Computed properties of Rb2CaMgBi2 (P-4m2)

Rb2CaMgBi2 was modelled from Rb2CaMgSb2 (P-4m2) by replacing Sb by Bi.

Method
The geometry is from r2SCAN (our DFT code, 500 eV cutoff) under symmetry constraints. Single-point runs followed with the hybrid HSE06 (VASP). Values from PBEsol (our DFT code) and AM05+SOC (VASP) follow a separate relaxation.

Computing times, on virtual CPUs of a shared AMD EPYC server
Method | k-points | One run
r2SCAN (our DFT code) | 6×6×3 | 44 s on 1 CPU
PBEsol (our DFT code) | 6×6×3 | 21 s on 1 CPU
AM05+SOC (VASP) | 6×6×3 | not given
r2SCAN+D3(BJ) (our DFT code) | 6×6×3 | 27 s on 1 CPU
DD-r2SCANH (VASP) | 3×3×2 | not given
HSE06 (VASP) | 3×3×2 | not given
One run is the wall time to compute the 6-atom cell from scratch, at fixed geometry with those k-points, plus any analysis of its bands, orbitals and charges, which differs between methods. One run of DD-r2SCANH (VASP) leaves out the run for its permittivity. Semilocal runs correct the energies, forces and stresses of HSE06 (VASP) for a coarse k-mesh, and a single run's time leaves them out.

The HSE06 k-mesh is coarse, which can put its gap about 0.05 eV off.

Structure
Tetragonal, P-4m2 (No. 115), with a = 5.195 Å, c = 8.735 Å
Mg 1b (1/2, 1/2, 0)
Ca 1a (0, 0, 0)
Rb 2g (0, 1/2, 0.356)
Bi 2g (1/2, 0, 0.200)

Stability
At 0 K, r2SCAN finds no imaginary vibration at the zone centre.

Properties
Property | r2SCAN | HSE06 | PBEsol | AM05+SOC
Band gap (eV) | 1.00 | 1.07 | 0.59 | 0.15
Formation energy (eV/atom) | −0.756 | n/a | −0.615 | −0.543
Volume per atom (Å³) | 39.29 | n/a | 38.07 | 39.27
Bulk modulus (GPa) | n/a | n/a | 19 | n/a
Harmonic-mean electron mass (m_e) | 0.125 | 0.115 | 0.091 | n/a
Harmonic-mean hole mass (m_e) | 0.75 | 0.68 | 0.68 | n/a
Shear modulus (GPa) | n/a | n/a | 11 | n/a
Debye temperature from elasticity (K) | n/a | n/a | 148 | n/a
Highest TO phonon at Γ (cm⁻¹) | 207 | n/a | 205 | n/a

In r2SCAN the valence edge is mainly Bi p; the conduction edge is mainly Rb s and Bi s. The hybrid DD-r2SCANH in the program VASP disagrees on the band gap, giving 1.52 eV.